Relaxed structures: SrNbO3

Films of SrNbO3 with (100) faces were cut to different thicknesses. Each has the bulk's composition, and bare surfaces. Indices refer to the conventional cell of the ordered crystal (I4/mcm). The in-plane lattice was held at the bulk's, and all atoms relaxed.

The (100) surface of SrNbO3 (I4/mcm), 5.7 Å film, relaxed in r2SCAN:
20
Lattice="8.1111 0 0 0 5.6812 0 0 0 18.3005" pbc="T T F"
O 4.056 1.209 6.71
O 0 4.472 6.71
Sr 2.028 0 7.526
Sr 6.083 0 7.526
Nb 4.056 2.67 7.857
O 2.028 2.841 7.857
O 6.083 2.841 7.857
Nb 0 3.011 7.857
O 0 1.065 8.721
O 4.056 4.616 8.721
O 4.056 1.775 9.579
O 0 3.906 9.579
O 2.028 0 10.443
O 6.083 0 10.443
Nb 0 0.171 10.444
Nb 4.056 5.511 10.444
Sr 2.028 2.841 10.775
Sr 6.083 2.841 10.775
O 0 1.631 11.59
O 4.056 4.05 11.59

The (100) surface of SrNbO3 (I4/mcm), 5.7 Å film, relaxed in PBEsol:
20
Lattice="8.0698 0 0 0 5.6549 0 0 0 18.3005" pbc="T T F"
O 4.035 1.148 6.734
O 0 4.507 6.734
Sr 2.017 0 7.591
Sr 6.052 0 7.591
Nb 4.035 2.643 7.848
O 2.017 2.827 7.827
O 6.052 2.827 7.827
Nb 0 3.012 7.848
O 0 1.099 8.749
O 4.035 4.556 8.749
O 4.035 1.728 9.551
O 0 3.927 9.551
O 2.017 0 10.473
O 6.052 0 10.473
Nb 0 0.185 10.452
Nb 4.035 5.47 10.452
Sr 2.017 2.827 10.71
Sr 6.052 2.827 10.71
O 0 1.679 11.566
O 4.035 3.975 11.566

The (100) surface of SrNbO3 (I4/mcm), 8.5 Å film, relaxed in r2SCAN:
30
Lattice="8.1111 0 0 0 5.6812 0 0 0 21.127" pbc="T T F"
O 4.056 1.108 6.75
O 0 4.573 6.75
Sr 2.028 0 7.714
Sr 6.083 0 7.714
O 2.028 2.841 7.746
O 6.083 2.841 7.746
Nb 4.056 2.671 7.78
Nb 0 3.01 7.78
O 0 1.213 8.888
O 4.056 4.468 8.888
O 4.056 1.702 9.45
O 0 3.979 9.45
Nb 0 0 10.563
O 2.028 0 10.563
Nb 4.056 0 10.563
O 6.083 0 10.563
Sr 2.028 2.841 10.563
Sr 6.083 2.841 10.563
O 0 1.702 11.677
O 4.056 3.979 11.677
O 4.056 1.213 12.239
O 0 4.468 12.239
Nb 0 2.671 13.347
Nb 4.056 3.01 13.347
Sr 2.028 0 13.413
Sr 6.083 0 13.413
O 2.028 2.841 13.381
O 6.083 2.841 13.381
O 0 1.108 14.377
O 4.056 4.573 14.377

The (100) surface of SrNbO3 (I4/mcm), 8.5 Å film, relaxed in PBEsol:
30
Lattice="8.0698 0 0 0 5.6549 0 0 0 21.127" pbc="T T F"
O 4.035 1.084 6.777
O 0 4.571 6.777
Sr 2.017 0 7.742
Sr 6.052 0 7.742
Nb 4.035 2.659 7.794
O 2.017 2.827 7.751
O 6.052 2.827 7.751
Nb 0 2.996 7.794
O 0 1.214 8.899
O 4.035 4.441 8.899
O 4.035 1.697 9.458
O 0 3.958 9.458
Nb 0 0 10.563
O 2.017 0 10.563
Nb 4.035 0 10.563
O 6.052 0 10.563
Sr 2.017 2.827 10.563
Sr 6.052 2.827 10.563
O 0 1.697 11.669
O 4.035 3.958 11.669
O 4.035 1.214 12.228
O 0 4.441 12.228
Nb 0 2.659 13.333
Nb 4.035 2.996 13.333
Sr 2.017 0 13.385
Sr 6.052 0 13.385
O 2.017 2.827 13.376
O 6.052 2.827 13.376
O 0 1.084 14.35
O 4.035 4.571 14.35

The (100) surface of SrNbO3 (I4/mcm), 11.3 Å film, relaxed in r2SCAN:
40
Lattice="8.1111 0 0 0 5.6812 0 0 0 23.9534" pbc="T T F"
O 4.056 1.093 6.738
O 0 4.588 6.738
Sr 2.028 0 7.718
Sr 6.083 0 7.718
O 2.028 2.841 7.745
O 6.083 2.841 7.745
Nb 4.056 2.652 7.782
Nb 0 3.029 7.782
O 0 1.224 8.873
O 4.056 4.457 8.873
O 4.056 1.676 9.442
O 0 4.005 9.442
O 2.028 0 10.549
O 6.083 0 10.549
Nb 0 0.042 10.551
Sr 2.028 2.841 10.588
Sr 6.083 2.841 10.588
Nb 4.056 5.639 10.551
O 0 1.653 11.766
O 4.056 4.028 11.766
O 4.056 1.188 12.187
O 0 4.494 12.187
Sr 2.028 0 13.365
Sr 6.083 0 13.365
O 2.028 2.841 13.404
Nb 4.056 2.798 13.403
O 6.083 2.841 13.404
Nb 0 2.883 13.403
O 0 1.164 14.512
O 4.056 4.517 14.512
O 4.056 1.616 15.081
O 0 4.065 15.081
O 2.028 0 16.209
O 6.083 0 16.209
Nb 0 0.189 16.171
Sr 2.028 2.841 16.235
Sr 6.083 2.841 16.235
Nb 4.056 5.492 16.171
O 0 1.747 17.215
O 4.056 3.934 17.215

The (100) surface of SrNbO3 (I4/mcm), 11.3 Å film, relaxed in PBEsol:
40
Lattice="8.0698 0 0 0 5.6549 0 0 0 23.9534" pbc="T T F"
O 4.035 1.069 6.771
O 0 4.586 6.771
Sr 2.017 0 7.751
Sr 6.052 0 7.751
Nb 4.035 2.638 7.802
O 2.017 2.827 7.753
O 6.052 2.827 7.753
Nb 0 3.017 7.802
O 0 1.227 8.892
O 4.035 4.428 8.892
O 4.035 1.67 9.458
O 0 3.985 9.458
Nb 0 0.047 10.559
O 2.017 0 10.556
O 6.052 0 10.556
Sr 2.017 2.827 10.594
Sr 6.052 2.827 10.594
Nb 4.035 5.608 10.559
O 0 1.651 11.765
O 4.035 4.003 11.765
O 4.035 1.176 12.188
O 0 4.479 12.188
Sr 2.017 0 13.359
Sr 6.052 0 13.359
O 2.017 2.827 13.397
Nb 4.035 2.781 13.395
O 6.052 2.827 13.397
Nb 0 2.874 13.395
O 0 1.158 14.496
O 4.035 4.497 14.496
O 4.035 1.601 15.062
O 0 4.054 15.062
O 2.017 0 16.2
O 6.052 0 16.2
Nb 0 0.19 16.151
Sr 2.017 2.827 16.203
Sr 6.052 2.827 16.203
Nb 4.035 5.465 16.151
O 0 1.759 17.183
O 4.035 3.896 17.183
